Relaxed structures: Cd4SnSiO8

The amount of Al in Cd4SnSiO8 was varied, by putting it in place of one Cd atom in cells of 28 and 14 atoms. In each cell the atoms and the lattice relaxed.

Al substituting for Cd in Cd4SnSiO8 (F-43m), 12.5% Al, relaxed in PBE (VASP):
28
Lattice="-4.5736 -0.0383 4.5736 -4.3918 0 -4.3918 -0.0389 -9.0338 0.0389" pbc="T T T"
Cd -3.335 -1.155 -3.325
O -3.361 -3.432 -3.195
O -3.197 -6.404 -1.194
Cd -1.067 -1.155 -1.057
O -5.85 -7.886 -0.984
Cd -5.481 -5.577 -0.981
O -1.196 -3.432 -1.031
O -5.873 -3.069 -1.044
O -3.357 -0.944 -1.035
Cd -3.519 -3.234 -0.873
Sn -4.599 -8.943 0.207
O -7.637 -7.902 1.1
Cd -1.107 -7.927 1.107
Cd -3.411 -5.577 1.089
O -1.164 -5.685 1.164
Cd -5.669 -3.513 1.277
O -5.646 -1.169 1.254
O -1.332 -1.2 1.332
O -5.819 -5.919 1.428
O -3.408 -7.886 1.458
O -3.348 -3.069 1.481
Si -6.692 -7.032 2.3
Si -2.348 -2.057 2.348
O -5.492 -7.902 3.246
O -3.266 -0.907 3.266
Al -3.37 -7.913 3.37
O -3.428 -5.956 3.428
Sn -4.543 -4.682 4.543

Al substituting for Cd in Cd4SnSiO8 (F-43m), 25% Al, relaxed in PBE (VASP):
14
Lattice="0.3475 4.6397 -4.6397 4.6397 4.6397 -0.3475 4.6397 0.3475 -4.6397" pbc="T T T"
O 6.346 6.346 -8.353
O 8.264 8.264 -8.264
Si 7.309 7.309 -7.309
O 8.353 6.346 -6.346
O 6.346 8.353 -6.346
O 5.875 3.533 -5.875
O 3.533 5.875 -5.875
Sn 4.68 4.68 -4.68
Cd 3.554 1.308 -3.554
Cd 1.308 3.554 -3.554
O 3.528 3.528 -3.528
O 5.875 5.875 -3.533
Al 1.271 1.271 -1.271
Cd 3.554 3.554 -1.308
